Relaxed structures: NiAgCu2

In NiAgCu2, every Ni atom was replaced by Al, Ir or Pt. Each began in the structure of NiAgCu2, and the atoms and the lattice relaxed within its symmetry.

NiAgCu2 (P2/m), relaxed in BLYP (VASP):
{"group": "P2/m", "cell": {"a": 4.61, "b": 2.77, "c": 4.64, "beta": 108.43}, "sites": [["Ag", "1f", 0, 0.5, 0.5], ["Cu", "1e", 0.5, 0.5, 0], ["Cu", "1g", 0.5, 0, 0.5], ["Ni", "1a", 0, 0, 0]]}

IrAgCu2 (P2/m), relaxed in r2SCAN (our DFT code):
{"group": "P2/m", "cell": {"a": 4.6, "b": 2.644, "c": 4.864, "beta": 111.75}, "sites": [["Ag", "1f", 0, 0.5, 0.5], ["Cu", "1e", 0.5, 0.5, 0], ["Cu", "1g", 0.5, 0, 0.5], ["Ir", "1a", 0, 0, 0]]}

IrAgCu2 (P2/m), relaxed in BLYP (VASP):
{"group": "P2/m", "cell": {"a": 4.758, "b": 2.703, "c": 5.098, "beta": 112.54}, "sites": [["Ag", "1f", 0, 0.5, 0.5], ["Cu", "1e", 0.5, 0.5, 0], ["Cu", "1g", 0.5, 0, 0.5], ["Ir", "1a", 0, 0, 0]]}

PtAgCu2 (P2/m), relaxed in r2SCAN (our DFT code):
{"group": "P2/m", "cell": {"a": 4.509, "b": 2.784, "c": 4.774, "beta": 110.37}, "sites": [["Ag", "1f", 0, 0.5, 0.5], ["Cu", "1e", 0.5, 0.5, 0], ["Cu", "1g", 0.5, 0, 0.5], ["Pt", "1a", 0, 0, 0]]}

PtAgCu2 (P2/m), relaxed in BLYP (VASP):
{"group": "P2/m", "cell": {"a": 4.637, "b": 2.891, "c": 4.954, "beta": 110.72}, "sites": [["Ag", "1f", 0, 0.5, 0.5], ["Cu", "1e", 0.5, 0.5, 0], ["Cu", "1g", 0.5, 0, 0.5], ["Pt", "1a", 0, 0, 0]]}

AlAgCu2 (P2/m), held on the lattice of NiAgCu2, relaxed in r2SCAN (our DFT code):
{"group": "P2/m", "cell": {"a": 4.465, "b": 2.664, "c": 4.49, "beta": 108.58}, "sites": [["Ag", "1f", 0, 0.5, 0.5], ["Al", "1a", 0, 0, 0], ["Cu", "1e", 0.5, 0.5, 0], ["Cu", "1g", 0.5, 0, 0.5]]}

AlAgCu2 (P2/m), held on the lattice of NiAgCu2, relaxed in PBEsol (our DFT code):
{"group": "P2/m", "cell": {"a": 4.447, "b": 2.646, "c": 4.468, "beta": 108.67}, "sites": [["Ag", "1f", 0, 0.5, 0.5], ["Al", "1a", 0, 0, 0], ["Cu", "1e", 0.5, 0.5, 0], ["Cu", "1g", 0.5, 0, 0.5]]}

AlAgCu2 (P2/m), held on the lattice of NiAgCu2, relaxed in BLYP (VASP):
{"group": "P2/m", "cell": {"a": 4.61, "b": 2.77, "c": 4.64, "beta": 108.44}, "sites": [["Ag", "1f", 0, 0.5, 0.5], ["Al", "1a", 0, 0, 0], ["Cu", "1e", 0.5, 0.5, 0], ["Cu", "1g", 0.5, 0, 0.5]]}

AlAgCu2 (P2/m), held on the lattice of NiAgCu2, relaxed in LDA (SIESTA):
{"group": "P2/m", "cell": {"a": 4.392, "b": 2.621, "c": 4.404, "beta": 108.31}, "sites": [["Ag", "1f", 0, 0.5, 0.5], ["Al", "1a", 0, 0, 0], ["Cu", "1e", 0.5, 0.5, 0], ["Cu", "1g", 0.5, 0, 0.5]]}
